Relaxed structures: AuAlAsBr

In AuAlAsBr, one Al atom in 8 was replaced by Si, Zn or Ga. All runs used one cell of 32 atoms, in which the atoms and the lattice relaxed.

AuAlAsBr (Cc), relaxed in PBEsol:
{"group": "Cc", "cell": {"a": 9.513, "b": 9.12, "c": 6.441, "beta": 127.18}, "sites": [["Al", "4a", 0.0532, 0.3655, 0.6634], ["As", "4a", 0.2825, 0.2002, 0.7412], ["Au", "4a", 0.2464, 0.0084, 0.9742], ["Br", "4a", 0.1679, 0.398, 0.1212]]}

Si substituting for Al in AuAlAsBr (Cc), 1 in 8, spin-polarized, relaxed in PBEsol:
32
Lattice="0.5515 -0.0472 9.0056 10.6856 -0.262 0.364 -5.289 9.3953 4.2861" pbc="T T T"
As 1.172 1.508 1.243
Br 6.529 0.656 1.555
Si 3.431 1.252 1.913
Br -1.984 3.831 3.3
As 4.051 2.829 3.58
As -1.167 7.471 3.833
Al 6.35 3.241 4.368
Au 2.716 4.676 4.415
Al 1.11 8.187 4.427
Au 8.181 -0.197 4.568
Br 0.864 0.954 5.649
As 6.918 1.424 5.878
Br 6.148 5.198 5.899
As 1.603 6.275 5.864
Al 3.809 5.653 6.65
Al 9.156 0.982 6.736
Au 0.138 4.556 6.766
Au 5.216 8.954 6.988
Br -1.915 8.688 7.714
Br 3.544 3.534 7.948
As -1.068 2.894 8.124
As 4.294 7.201 8.472
Al -4.147 8.236 8.654
Al 1.218 3.377 8.81
Au 3.182 -0.069 8.925
Au -2.31 4.858 8.898
Br 1.193 5.371 10.274
As 7.314 6.327 10.65
Al -1.141 5.905 11.012
Au 5.883 4.474 11.352
Au 0.339 9.148 11.36
Br 3.856 8.246 12.301

Ga substituting for Al in AuAlAsBr (Cc), 1 in 8, relaxed in PBEsol:
32
Lattice="0.8499 0.0757 9.5471 10.2906 -0.0249 0.7383 -4.746 9.2071 4.4783" pbc="T T T"
As 1.351 1.548 1.263
Br 5.76 0.998 1.394
Ga 3.449 1.498 2.458
Au 5.135 4.589 3.06
Br -1.672 3.567 3.268
As -0.924 7.176 3.878
As 4.051 2.808 4.411
Al 1.214 8.049 4.666
Al 6.378 3.384 4.998
Au 2.854 4.845 5.095
Au 8.02 0.1 5.418
Br 1.165 0.964 5.882
Br 6.338 5.537 6.315
As 1.842 6.579 6.522
As 6.904 1.813 6.783
Al 4.079 5.939 7.237
Au 0.54 4.644 7.259
Al 9.17 1.269 7.5
Au 5.567 9.15 7.768
Br -1.284 8.329 8.1
Br 3.964 3.726 8.418
As -0.554 2.858 8.548
Al -3.456 8.012 9.095
As 4.582 7.37 9.154
Al 1.684 3.459 9.294
Au 8.454 4.709 10.187
Br 1.634 5.489 10.688
Al -0.657 5.809 11.564
As 7.383 6.397 11.605
Au 0.878 9.104 12.08
Br 4.352 8.383 13.31
Au -1.483 9.156 13.934
